Hexagonal Zr6BiSb from first principles

This crystal was derived from Ti6BiSb (P-6m2; itself made from Ti3Bi by substitution) by replacing Ti by Zr.

Method
PBE: plane-wave DFT (VASP), gave the structure
SevenNet-l3i5: machine-learned potential, relaxed for itself

Computing times, on virtual CPUs of a shared server
Method | k-points | One run
PBE (VASP) | 7×7×8 | 4.1 min on 1 CPU
rSCAN (VASP) | 7×7×8 | 4.2 min on 4 CPUs
SevenNet-l3i5 | n/a | under 1 s on 1 CPU
One run is the wall time to compute the 8-atom cell from scratch, at fixed geometry with those k-points, plus any analysis of its bands, orbitals and charges, which differs between methods.

A machine-learned potential finds that this structure, once disturbed, distorts and gains at least 31 meV per atom. The density of states is a broadened average over interpolated bands, and can be 20% or more from the value at the Fermi level itself.

Structure
The crystal is hexagonal (P-6m2). Its primitive cell in extended XYZ format, in Å:
8
Lattice="6.3248 0 0 -3.1624 5.4774 0 0 0 5.2309" pbc="T T T"
Zr 1.571 0.907 2.615
Zr 4.753 0.907 2.615
Zr 3.162 3.663 2.615
Zr 1.609 4.581 0
Zr -1.609 4.581 0
Zr 0 1.793 0
Sb 3.162 1.826 0
Bi 0 3.652 2.615

Stability
At 0 K, SevenNet-l3i5 finds no imaginary vibration in a supercell of 64 atoms.

Properties
Property | Method and value
Formation energy (eV/atom) | PBE gives −0.289, SevenNet-l3i5 gives −0.296
Volume per atom (Å³) | PBE gives 22.65, SevenNet-l3i5 gives 22.82
Bulk modulus (GPa) | SevenNet-l3i5 gives 104
Density of states at E_F (states/eV per atom) | PBE gives 1.20

It has no band gap in PBE, and the states at the Fermi level are mainly Zr d.